PdO2 (P63mc)

The starting structure is a calculated one from the Alexandria database (agm002170203).

Method
VASP relaxed the cell in r2SCAN+D3(BJ), with PBE PAW potentials (O, Pd), a 520 eV cutoff, Gaussian smearing of 0.02 eV. That geometry also served for the hybrid HSE06+D3(BJ) (VASP).

Computing times, on virtual CPUs of a shared Intel Xeon server
Method | k-points | One run
r2SCAN+D3(BJ) (VASP) | 9×9×3 | not given
r2SCAN+rVV10 (VASP) | 9×9×3 | not given
rMGGAC (VASP) | 9×9×3 | not given
M06-SX (VASP) | 5×5×2 | not given
HSE06+D3(BJ) (VASP) | 5×5×2 | not given
PBEsol+DMFT (w2dynamics) | 22×22×8 | 6.2 min on 8 CPUs
One run is the wall time to compute the 6-atom cell from scratch, at fixed geometry with those k-points, plus any analysis of its bands, orbitals and charges, which differs between methods. DMFT's k-points and times are for primitive cells, which can have fewer atoms, and one run covers its bands and all the iterations of its loop.

For the thermal conductivity, force constants were fitted to randomly displaced supercells, with k-meshes of their own, for the phonons' Boltzmann equation with three-phonon, four-phonon and isotope scattering. The crystal is perfect, ordered and at its 0 K volume, and conduction and scattering by electrons are left out. With r2SCAN or PBEsol, half of about 90 measured crystals came within a fifth and nine in ten within a factor of 2, not counting the softest and most anharmonic, for which no value is given. Where no program gave Born charges under r2SCAN, PBEsol's were used, which in eleven tests changed a value by up to 4%. In about ten layered crystals, r2SCAN with dispersion was typically 40% too high along the layers, and 0.8 to 2.2 times the measured value across them. A learned potential lacks long-range dipole forces, and is typically 10 to 25% from DFT.

Structure
The crystal is hexagonal (P63mc). Its primitive cell in extended XYZ format, in Å:
6
Lattice="-1.528 2.6467 0 -1.528 -2.6467 0 0 0 8.4118" pbc="T T T"
O 0 0 0.968
O 0 0 5.174
O -1.528 -0.882 3.238
O -1.528 0.882 7.444
Pd -1.528 -0.882 8.412
Pd -1.528 0.882 4.206

Stability
At 0 K, r2SCAN+D3(BJ) finds no imaginary vibration at the zone centre.

Properties
Method | Band gap (eV) | Formation energy (eV/atom) | Volume per atom (Å³) | Mean lattice thermal conductivity at 300 K (W/(m K))
r2SCAN+D3(BJ) | 1.24 | −0.476 | 11.34 | 204
HSE06+D3(BJ) | 2.54 | n/a | n/a | n/a

In r2SCAN+D3(BJ) the gap is indirect; the valence edge is mainly O p and Pd d; the conduction edge is mainly Pd d and O p. Dynamical mean-field theory (PBEsol+DMFT in w2dynamics; U = 5.2 eV and J = 0.7 eV on Pd d; a static U of 8 eV on O p) describes the paramagnet at 600 K. Such results depend on U and J, and a gap is typically 0.6 eV off. The paramagnet is an insulator, whose states are 43% Pd d just below the gap and 60% just above. It has a gap of about 1.6 eV and no large unscreened d moment.

Experiment
A sample of this composition has been made, with a cell that fits P42/mnm (quoted by Fabušová et al., 2020).